CsAuICl2 (Fmmm)

CsAuICl2 was derived from CsAuCl3 (I4/mmm) by replacing 33.3% of the Cl by I in an ordered pattern.

GPAW relaxed the cell in PBEsol, with GPAW's PBE PAW data sets, plane waves to 550 eV, Gaussian smearing of 0.02 eV. A copy was also relaxed with the machine-learned potential MACE-MPA-0.

Computing times, on virtual CPUs of a shared server
Method | k-points | One run
PBEsol (GPAW) | 5×5×5 | 6.7 min on 2 CPUs
r2SCAN (VASP) | 5×5×5 | not given
MACE-MPA-0 | n/a | under 1 s on 1 CPU
One run is the wall time to compute the 10-atom cell from scratch, at fixed geometry with those k-points, plus any analysis of its bands, orbitals and charges, which differs between methods.

A machine-learned potential finds that this structure, once disturbed, distorts and gains at least 10 meV per atom. The relaxed crystal lies within 0.1 Å of the higher symmetry I4/mcm. In a test of crystals so near a higher symmetry, about one in twenty had stopped over 1 meV per atom short of its minimum. The formation energy's elemental references include the I2 molecule.

data_CsAuICl2
_symmetry_space_group_name_H-M 'Fmmm'
_symmetry_Int_Tables_number 69
_cell_length_a 10.982
_cell_length_b 10.998
_cell_length_c 11.118
_cell_angle_alpha 90
_cell_angle_beta 90
_cell_angle_gamma 90
loop_
_atom_site_label
_atom_site_fract_x
_atom_site_fract_y
_atom_site_fract_z
Cl1 0 0.2879 0
Cl2 0.2124 0 0
I1 0 0 0.2498
Cs1 0.25 0.25 0.25
Au1 0 0 0.5
Au2 0 0 0

Au has 2 Cl at 2.33 and 2 I at 2.78 Å.

Formation energy (eV/atom): PBEsol gives −1.037, MACE-MPA-0 gives −1.066
Volume per atom (Å³): PBEsol gives 33.57, MACE-MPA-0 gives 38.36

It has no band gap in PBEsol.

At 0 K, PBEsol finds a vibration that is very soft or unstable.